Relaxed structures: Ba2AgP

In Ba2AgP, every P atom was replaced by N, As or Sb. Each began in the structure of Ba2AgP, and the atoms and the lattice relaxed within its symmetry.

Ba2AgP (R3m), relaxed in WC (SIESTA):
{"group": "R3m", "cell": {"a": 4.575, "c": 23.937}, "sites": [["Ag", "3a", 0, 0, 0.566], ["Ba", "3a", 0, 0, 0.8064], ["Ba", "3a", 0, 0, 0.9977], ["P", "3a", 0, 0, 0.403]]}

Ba2AgN (R3m), unstable to distortion according to a learned potential, relaxed in PBEsol (Quantum ESPRESSO):
{"group": "R3m", "cell": {"a": 3.977, "c": 24.354}, "sites": [["Ag", "3a", 0, 0, 0.5679], ["Ba", "3a", 0, 0, 0.0072], ["Ba", "3a", 0, 0, 0.7965], ["N", "3a", 0, 0, 0.4014]]}

Ba2AgN (R3m), unstable to distortion according to a learned potential, relaxed in WC (SIESTA):
{"group": "R3m", "cell": {"a": 3.973, "c": 24.291}, "sites": [["Ag", "3a", 0, 0, 0.568], ["Ba", "3a", 0, 0, 0.0069], ["Ba", "3a", 0, 0, 0.7968], ["N", "3a", 0, 0, 0.4014]]}

Ba2AgAs (R3m), relaxed in PBEsol (Quantum ESPRESSO):
{"group": "R3m", "cell": {"a": 4.686, "c": 23.968}, "sites": [["Ag", "3a", 0, 0, 0.5657], ["As", "3a", 0, 0, 0.4031], ["Ba", "3a", 0, 0, 0.8076], ["Ba", "3a", 0, 0, 0.9967]]}

Ba2AgAs (R3m), relaxed in WC (SIESTA):
{"group": "R3m", "cell": {"a": 4.664, "c": 23.922}, "sites": [["Ag", "3a", 0, 0, 0.4344], ["As", "3a", 0, 0, 0.5968], ["Ba", "3a", 0, 0, 0.0038], ["Ba", "3a", 0, 0, 0.1919]]}

Ba2AgSb (R3m), relaxed in WC (SIESTA):
{"group": "R3m", "cell": {"a": 4.873, "c": 24.082}, "sites": [["Ag", "3a", 0, 0, 0.5643], ["Ba", "3a", 0, 0, 0.8125], ["Ba", "3a", 0, 0, 0.9926], ["Sb", "3a", 0, 0, 0.4037]]}

Ba2AgAs (R3m), held on the lattice of Ba2AgP, relaxed in r2SCAN (VASP):
{"group": "R3m", "cell": {"a": 4.664, "c": 24.511}, "sites": [["Ag", "3a", 0, 0, 0.4333], ["As", "3a", 0, 0, 0.5974], ["Ba", "3a", 0, 0, 0.003], ["Ba", "3a", 0, 0, 0.1932]]}

Ba2AgAs (R3m), held on the lattice of Ba2AgP, relaxed in PBEsol (Quantum ESPRESSO):
{"group": "R3m", "cell": {"a": 4.59, "c": 24.028}, "sites": [["Ag", "3a", 0, 0, 0.5662], ["As", "3a", 0, 0, 0.4028], ["Ba", "3a", 0, 0, 0.8083], ["Ba", "3a", 0, 0, 0.9957]]}

Ba2AgAs (R3m), held on the lattice of Ba2AgP, relaxed in WC (SIESTA):
{"group": "R3m", "cell": {"a": 4.575, "c": 23.938}, "sites": [["Ag", "3a", 0, 0, 0.5661], ["As", "3a", 0, 0, 0.4029], ["Ba", "3a", 0, 0, 0.8088], ["Ba", "3a", 0, 0, 0.9953]]}
